KTlH4N2 (Pm)

This crystal was derived from KH2N (P21/m) by replacing 50% of the K by Rb in an ordered pattern, then replacing Rb by Tl.

Method
LDA: plane-wave DFT (VASP), gave the structure
PET-OMat-S: machine-learned potential, relaxed for itself
AM05: plane-wave DFT (Quantum ESPRESSO), at the LDA geometry

Computing times, on virtual CPUs of a shared server
Method | k-points | One run
LDA (VASP) | 5×7×4 | not given
AM05 (Quantum ESPRESSO) | 5×7×4 | 1.7 min on 1 CPU
PET-OMat-S | n/a | under 1 s on 1 CPU
One run is the wall time to compute the 8-atom cell from scratch, at fixed geometry with those k-points, plus any analysis of its bands, orbitals and charges, which differs between methods.

The cell's proportions changed by 33% as it relaxed. A machine-learned potential finds that this structure, once disturbed, distorts and gains at least 23 meV per atom. Spin-orbit coupling is left out of the properties listed below, though the crystal holds Tl.

Structure
The crystal is monoclinic (Pm). Its primitive cell in JSON:
{"lattice_angstrom": [[5.1772, 0.0, -0.3845], [0.0, 3.5081, 0.0], [-1.4934, 0.0, 5.525]], "species": ["H", "H", "H", "H", "N", "N", "Tl", "K"], "fractional": [[0.6514, 0.4781, 0.1766], [0.3105, 0.9782, 0.8052], [0.6514, 0.0219, 0.1766], [0.3105, 0.5218, 0.8052], [0.7569, 0.25, 0.2801], [0.3713, 0.75, 0.7223], [0.1641, 0.75, 0.2873], [0.7839, 0.25, 0.7467]]}

Properties
Property | Method and value
Band gap (eV) | LDA gives 0.74, AM05 gives 0.83
Formation energy (eV/atom) | LDA gives −0.341, PET-OMat-S gives −0.228
Volume per atom (Å³) | LDA gives 12.29, PET-OMat-S gives 15.14
Harmonic-mean electron mass (m_e) | LDA gives 0.483, AM05 gives 0.488
Harmonic-mean hole mass (m_e) | LDA gives 0.53, AM05 gives 0.56

In LDA the gap is indirect; the valence edge is mainly N p; the conduction edge is mainly Tl p.

Stability
At 0 K, LDA finds it unstable, with imaginary vibration at the zone centre (down to 298i cm⁻¹).